Relaxed structures: In4NP2As

One point defect at a time was put into In4NP2As: P-on-N antisite; In vacancy (next to 1 N). The perfect cell has 32 atoms. Its lattice was held, and the atoms relaxed.

A neutral P-on-N antisite in In4NP2As (R3m), 32-atom cell, relaxed in PBE (VASP):
{"group": "R3m", "cell": {"a": 8.188, "c": 40.465}, "sites": [["As", "3a", 0, 0, 0.8072], ["As", "9b", 0.1705, 0.3411, 0.1416], ["In", "3a", 0, 0, 0.0013], ["In", "3a", 0, 0, 0.2526], ["In", "3a", 0, 0, 0.5034], ["In", "3a", 0, 0, 0.7415], ["In", "9b", 0.0024, 0.5012, 0.0065], ["In", "9b", 0.1669, 0.3337, 0.5863], ["In", "9b", 0.1675, 0.335, 0.8332], ["In", "9b", 0.1828, 0.3655, 0.0758], ["N", "9b", 0.0083, 0.5041, 0.0608], ["P", "3a", 0, 0, 0.0634], ["P", "3a", 0, 0, 0.3159], ["P", "3a", 0, 0, 0.5651], ["P", "9b", 0.0006, 0.5003, 0.5632], ["P", "9b", 0.0051, 0.5025, 0.3159]]}

A neutral In vacancy (next to 1 N) in In4NP2As (R3m), 32-atom cell, spin-polarized, relaxed in PBE (VASP):
{"group": "R3m", "cell": {"a": 8.188, "c": 40.465}, "sites": [["As", "3a", 0, 0, 0.8062], ["As", "9b", 0.1678, 0.3356, 0.1397], ["In", "3a", 0, 0, 0.2529], ["In", "3a", 0, 0, 0.5023], ["In", "3a", 0, 0, 0.7395], ["In", "9b", 0.1668, 0.3337, 0.8338], ["In", "9b", 0.168, 0.336, 0.0721], ["In", "9b", 0.1681, 0.3362, 0.5895], ["In", "9b", 0.1706, 0.3412, 0.3377], ["N", "3a", 0, 0, 0.0667], ["N", "9b", 0.0009, 0.5004, 0.0592], ["P", "3a", 0, 0, 0.3161], ["P", "3a", 0, 0, 0.5657], ["P", "9b", 0.0025, 0.5012, 0.5636], ["P", "9b", 0.1847, 0.3695, 0.6523]]}
